Relaxed structures: SnPtGe

Films of SnPtGe with (110) faces were cut to different thicknesses. Each has the bulk's composition, and bare surfaces. The in-plane lattice was held at the bulk's, and all atoms relaxed.

SnPtGe (F-43m), relaxed in r2SCAN+SOC (our DFT code):
{"group": "F-43m", "cell": {"a": 6.259}, "sites": [["Ge", "4d", 0.25, 0.25, 0.75], ["Pt", "4a", 0, 0, 0], ["Sn", "4c", 0.25, 0.25, 0.25]]}

SnPtGe (F-43m), relaxed in optB88-vdW (CP2K):
{"group": "F-43m", "cell": {"a": 6.414}, "sites": [["Ge", "4d", 0.25, 0.25, 0.75], ["Pt", "4a", 0, 0, 0], ["Sn", "4c", 0.25, 0.25, 0.25]]}

The (110) surface of SnPtGe (F-43m), 4.4 Å film, relaxed in r2SCAN (our DFT code):
6
Lattice="6.2677 0 0 0 4.4319 0 0 0 15.208" pbc="T T F"
Sn 4.593 0 6.06
Ge 1.783 0 6.812
Pt 3.025 2.216 6.882
Pt 6.159 0 8.326
Ge 4.917 2.216 8.396
Sn 1.46 2.216 9.148

The (110) surface of SnPtGe (F-43m), 4.4 Å film, relaxed in PBEsol (our DFT code):
6
Lattice="6.2452 0 0 0 4.4161 0 0 0 15.208" pbc="T T F"
Sn 4.597 0 6.099
Ge 1.753 0 6.785
Pt 3.018 2.208 6.849
Pt 6.141 0 8.359
Ge 4.876 2.208 8.423
Sn 1.474 2.208 9.109

The (110) surface of SnPtGe (F-43m), 4.4 Å film, relaxed in r2SCAN+SOC (our DFT code):
6
Lattice="6.2586 0 0 0 4.4255 0 0 0 15.208" pbc="T T F"
Sn 4.583 0 6.051
Ge 1.789 0 6.83
Pt 3.016 2.213 6.88
Pt 6.145 0 8.328
Ge 4.918 2.213 8.378
Sn 1.454 2.213 9.157

The (110) surface of SnPtGe (F-43m), 4.4 Å film, relaxed in optB88-vdW (CP2K):
6
Lattice="6.4143 0 0 0 4.5356 0 0 0 15.208" pbc="T T F"
Sn 4.708 0 5.95
Ge 1.825 0 6.766
Pt 3.089 2.268 6.938
Pt 6.296 0 8.27
Ge 5.032 2.268 8.442
Sn 1.501 2.268 9.258

The (110) surface of SnPtGe (F-43m), 6.6 Å film, relaxed in r2SCAN (our DFT code):
9
Lattice="6.2677 0 0 0 4.4319 0 0 0 17.4161" pbc="T T F"
Sn 4.702 0 6.315
Ge 1.737 0 6.604
Pt 3.127 2.216 6.734
Pt 6.142 0 8.708
Sn 1.397 2.216 8.708
Ge 4.668 2.216 8.708
Pt 3.127 2.216 10.682
Ge 1.737 0 10.812
Sn 4.702 0 11.101

The (110) surface of SnPtGe (F-43m), 6.6 Å film, relaxed in PBEsol (our DFT code):
9
Lattice="6.2452 0 0 0 4.4161 0 0 0 17.4161" pbc="T T F"
Sn 4.694 0 6.331
Ge 1.719 0 6.606
Pt 3.117 2.208 6.726
Pt 6.121 0 8.708
Sn 1.398 2.208 8.708
Ge 4.648 2.208 8.708
Pt 3.117 2.208 10.691
Ge 1.719 0 10.81
Sn 4.694 0 11.085

The (110) surface of SnPtGe (F-43m), 6.6 Å film, relaxed in r2SCAN+SOC (our DFT code):
9
Lattice="6.2586 0 0 0 4.4255 0 0 0 17.4161" pbc="T T F"
Sn 4.7 0 6.321
Ge 1.726 0 6.596
Pt 3.122 2.213 6.731
Pt 6.139 0 8.708
Sn 1.397 2.213 8.708
Ge 4.66 2.213 8.708
Pt 3.122 2.213 10.685
Ge 1.726 0 10.82
Sn 4.7 0 11.095

The (110) surface of SnPtGe (F-43m), 6.6 Å film, relaxed in optB88-vdW (CP2K):
9
Lattice="6.4143 0 0 0 4.5356 0 0 0 17.4161" pbc="T T F"
Sn 4.871 0 6.191
Ge 1.751 0 6.495
Pt 3.209 2.268 6.708
Pt 6.245 0 8.708
Sn 1.4 2.268 8.708
Ge 4.765 2.268 8.708
Pt 3.209 2.268 10.708
Ge 1.751 0 10.921
Sn 4.871 0 11.225

The (110) surface of SnPtGe (F-43m), 8.8 Å film, relaxed in r2SCAN (our DFT code):
12
Lattice="6.2677 0 0 0 4.4319 0 0 0 19.6241" pbc="T T F"
Sn 4.814 0 6.342
Ge 1.651 0 6.527
Pt 3.173 2.216 6.71
Sn 1.444 2.216 8.688
Ge 4.67 2.216 8.697
Pt 6.184 0 8.796
Pt 3.05 2.216 10.828
Ge 1.536 0 10.927
Sn 4.578 0 10.937
Pt 0.039 0 12.915
Ge 4.785 2.216 13.097
Sn 1.681 2.216 13.282

The (110) surface of SnPtGe (F-43m), 8.8 Å film, relaxed in PBEsol (our DFT code):
12
Lattice="6.2452 0 0 0 4.4161 0 0 0 19.6241" pbc="T T F"
Sn 4.785 0 6.359
Ge 1.661 0 6.543
Pt 3.149 2.208 6.712
Sn 1.443 2.208 8.703
Ge 4.654 2.208 8.703
Pt 6.167 0 8.787
Pt 3.044 2.208 10.837
Ge 1.531 0 10.922
Sn 4.565 0 10.921
Pt 0.027 0 12.912
Ge 4.784 2.208 13.081
Sn 1.662 2.208 13.265

The (110) surface of SnPtGe (F-43m), 8.8 Å film, relaxed in r2SCAN+SOC (our DFT code):
12
Lattice="6.2586 0 0 0 4.4255 0 0 0 19.6241" pbc="T T F"
Sn 4.804 0 6.34
Ge 1.655 0 6.528
Pt 3.166 2.213 6.71
Sn 1.443 2.213 8.691
Ge 4.663 2.213 8.696
Pt 6.175 0 8.792
Pt 3.045 2.213 10.832
Ge 1.534 0 10.928
Sn 4.572 0 10.933
Pt 0.036 0 12.914
Ge 4.784 2.213 13.096
Sn 1.675 2.213 13.284

The (110) surface of SnPtGe (F-43m), 8.8 Å film, relaxed in optB88-vdW (CP2K):
12
Lattice="6.4143 0 0 0 4.5356 0 0 0 19.6241" pbc="T T F"
Sn 4.937 0 6.234
Ge 1.748 0 6.414
Pt 3.237 2.268 6.66
Sn 1.456 2.268 8.678
Ge 4.758 2.268 8.679
Pt 6.313 0 8.76
Ge 1.551 0 10.945
Sn 4.663 0 10.946
Pt 3.106 2.268 10.864
Pt 0.03 0 12.964
Ge 4.955 2.268 13.211
Sn 1.73 2.268 13.39

The (110) surface of SnPtGe (F-43m), 11.0 Å film, relaxed in r2SCAN (our DFT code):
15
Lattice="6.2677 0 0 0 4.4319 0 0 0 21.8322" pbc="T T F"
Sn 4.841 0 6.3
Ge 1.617 0 6.534
Pt 3.196 2.216 6.727
Pt 6.204 0 8.75
Sn 1.487 2.216 8.713
Ge 4.699 2.216 8.699
Ge 1.487 0 10.916
Sn 4.619 0 10.916
Pt 3.079 2.216 10.916
Pt 6.204 0 13.083
Sn 1.487 2.216 13.12
Ge 4.699 2.216 13.133
Pt 3.196 2.216 15.105
Ge 1.617 0 15.299
Sn 4.841 0 15.532

The (110) surface of SnPtGe (F-43m), 11.0 Å film, relaxed in PBEsol (our DFT code):
15
Lattice="6.2452 0 0 0 4.4161 0 0 0 21.8322" pbc="T T F"
Sn 4.808 0 6.325
Ge 1.637 0 6.551
Pt 3.168 2.208 6.729
Sn 1.483 2.208 8.728
Ge 4.674 2.208 8.707
Pt 6.184 0 8.752
Ge 1.493 0 10.916
Sn 4.609 0 10.916
Pt 3.074 2.208 10.916
Pt 6.184 0 13.08
Sn 1.483 2.208 13.104
Ge 4.674 2.208 13.125
Pt 3.168 2.208 15.104
Ge 1.637 0 15.281
Sn 4.808 0 15.507

The (110) surface of SnPtGe (F-43m), 11.0 Å film, relaxed in r2SCAN+SOC (our DFT code):
15
Lattice="6.2586 0 0 0 4.4255 0 0 0 21.8322" pbc="T T F"
Sn 4.824 0 6.306
Ge 1.64 0 6.532
Pt 3.183 2.213 6.724
Pt 6.196 0 8.75
Sn 1.484 2.213 8.715
Ge 4.687 2.213 8.698
Ge 1.488 0 10.916
Sn 4.612 0 10.916
Pt 3.072 2.213 10.916
Pt 6.196 0 13.082
Sn 1.484 2.213 13.117
Ge 4.687 2.213 13.134
Pt 3.183 2.213 15.108
Ge 1.64 0 15.3
Sn 4.824 0 15.527

The (110) surface of SnPtGe (F-43m), 11.0 Å film, relaxed in optB88-vdW (CP2K):
15
Lattice="6.4143 0 0 0 4.5356 0 0 0 21.8322" pbc="T T F"
Sn 4.954 0 6.15
Ge 1.718 0 6.4
Pt 3.261 2.268 6.65
Ge 4.793 2.268 8.648
Pt 6.338 0 8.682
Sn 1.506 2.268 8.675
Ge 1.511 0 10.916
Sn 4.723 0 10.916
Pt 3.145 2.268 10.916
Pt 6.338 0 13.151
Sn 1.506 2.268 13.157
Ge 4.793 2.268 13.184
Pt 3.261 2.268 15.182
Ge 1.718 0 15.433
Sn 4.954 0 15.682
